Relaxed structures: NaNCO

In NaNCO, every Na atom was replaced by Li or Ag. Each began in the structure of NaNCO, and the atoms and the lattice relaxed within its symmetry.

AgNCO (R3m), relaxed in PBEsol (Quantum ESPRESSO):
{"group": "R3m", "cell": {"a": 3.646, "c": 15.247}, "sites": [["Ag", "3a", 0, 0, 0.5212], ["C", "3a", 0, 0, 0.9964], ["N", "3a", 0, 0, 0.917], ["O", "3a", 0, 0, 0.0755]]}

AgNCO (R3m), relaxed in PBE (GPAW):
{"group": "R3m", "cell": {"a": 3.816, "c": 15.49}, "sites": [["Ag", "3a", 0, 0, 0.5262], ["C", "3a", 0, 0, 0.9948], ["N", "3a", 0, 0, 0.9164], ["O", "3a", 0, 0, 0.0726]]}

AgNCO (R3m), relaxed in LDA (SIESTA):
{"group": "R3m", "cell": {"a": 3.433, "c": 15.563}, "sites": [["Ag", "3a", 0, 0, 0.4852], ["C", "3a", 0, 0, 0.0017], ["N", "3a", 0, 0, 0.0802], ["O", "3a", 0, 0, 0.9229]]}

AgNCO (R3m), held on the lattice of NaNCO, relaxed in LDA (SIESTA):
{"group": "R3m", "cell": {"a": 3.452, "c": 14.979}, "sites": [["Ag", "3a", 0, 0, 0.4859], ["C", "3a", 0, 0, 0.0015], ["N", "3a", 0, 0, 0.083], ["O", "3a", 0, 0, 0.9196]]}
